Relaxed structures: Pb2Sn2SSe3

Films of Pb2Sn2SSe3 with (110) faces were cut to different thicknesses. Each has the bulk's composition, and bare surfaces. The in-plane lattice was held at the bulk's, and all atoms relaxed.

The (110) surface of Pb2Sn2SSe3 (P4mm), 6.0 Å film, relaxed in PBEsol (VASP):
16
Lattice="11.997 0 0 0 5.9694 0 0 0 15.9846" pbc="T T F"
Sn 0.011 0 6.647
Pb 6.005 0 6.593
Sn 3.108 2.985 6.596
Pb 8.977 2.985 6.552
Se 2.956 0 6.713
Se 9.003 0 6.654
Se 0.004 2.985 6.662
S 5.927 2.985 6.738
S 5.927 0 9.246
Se 0.004 0 9.323
Sn 0.011 2.985 9.337
Se 2.956 2.985 9.271
Se 9.003 2.985 9.33
Sn 3.108 0 9.389
Pb 8.977 0 9.433
Pb 6.005 2.985 9.392

The (110) surface of Pb2Sn2SSe3 (P4mm), 9.0 Å film, relaxed in PBEsol (VASP):
24
Lattice="11.997 0 0 0 5.9694 0 0 0 18.9692" pbc="T T F"
Se 8.899 0 6.512
Pb 9.129 2.985 6.545
Sn 0.136 0 6.63
Se 2.884 0 6.598
Sn 3.203 2.985 6.62
S 5.8 2.985 6.631
Se 11.949 2.985 6.601
Pb 6.064 0 6.662
Sn 3.042 0 9.485
S 5.911 0 9.485
Pb 8.982 0 9.485
Se 11.992 0 9.485
Se 2.931 2.985 9.485
Pb 5.999 2.985 9.485
Se 8.981 2.985 9.485
Sn 11.994 2.985 9.485
Sn 0.136 0 12.34
Pb 6.064 0 12.307
Sn 3.203 2.985 12.349
S 5.8 2.985 12.338
Se 2.884 0 12.371
Pb 9.129 2.985 12.424
Se 11.949 2.985 12.368
Se 8.899 0 12.457

The (110) surface of Pb2Sn2SSe3 (P4mm), 11.9 Å film, relaxed in PBEsol (VASP):
32
Lattice="11.997 0 0 0 5.9694 0 0 0 21.9538" pbc="T T F"
Se 9.01 0 6.503
Pb 9.004 2.985 6.52
Sn 0.013 0 6.6
Se 2.96 0 6.605
Pb 6.021 0 6.604
Sn 3.156 2.985 6.57
Se 11.982 2.985 6.578
S 5.909 2.985 6.682
Se 0.007 0 9.321
Sn 3.062 0 9.332
S 5.931 0 9.306
Sn 0.018 2.985 9.306
Se 2.944 2.985 9.289
Pb 8.979 0 9.372
Pb 5.989 2.985 9.414
Se 8.993 2.985 9.357
Pb 5.989 0 12.54
Sn 0.018 0 12.648
Se 8.993 0 12.597
Se 0.007 2.985 12.633
Sn 3.062 2.985 12.622
S 5.931 2.985 12.647
Pb 8.979 2.985 12.582
Se 2.944 0 12.665
S 5.909 0 15.272
Se 2.96 2.985 15.349
Pb 6.021 2.985 15.35
Sn 3.156 0 15.384
Pb 9.004 0 15.433
Se 11.982 0 15.376
Sn 0.013 2.985 15.354
Se 9.01 2.985 15.451

The (110) surface of Pb2Sn2SSe3 (P4mm), 14.9 Å film, relaxed in PBEsol (VASP):
40
Lattice="11.997 0 0 0 5.9694 0 0 0 24.9385" pbc="T T F"
Se 8.964 0 6.49
Pb 9.096 2.985 6.514
Sn 0.094 0 6.636
Se 2.932 0 6.622
Sn 3.203 2.985 6.623
Se 11.98 2.985 6.604
Pb 6.055 0 6.672
S 5.862 2.985 6.681
Se 0.004 0 9.418
Sn 3.061 0 9.419
S 5.918 0 9.437
Pb 8.985 0 9.4
Sn 0.011 2.985 9.404
Se 2.94 2.985 9.412
Se 8.992 2.985 9.39
Pb 6.004 2.985 9.467
Sn 0.072 0 12.469
Se 2.867 0 12.469
Pb 6.003 0 12.469
Se 8.904 0 12.469
Sn 3.117 2.985 12.469
S 5.773 2.985 12.469
Pb 9.073 2.985 12.469
Se 11.932 2.985 12.469
Se 0.004 0 15.52
Sn 3.061 0 15.519
S 5.918 0 15.501
Pb 8.985 0 15.539
Sn 0.011 2.985 15.534
Se 2.94 2.985 15.526
Pb 6.004 2.985 15.472
Se 8.992 2.985 15.549
Sn 0.094 0 18.302
Se 2.932 0 18.317
Pb 6.055 0 18.266
Sn 3.203 2.985 18.316
S 5.862 2.985 18.258
Se 11.98 2.985 18.335
Se 8.964 0 18.449
Pb 9.096 2.985 18.424
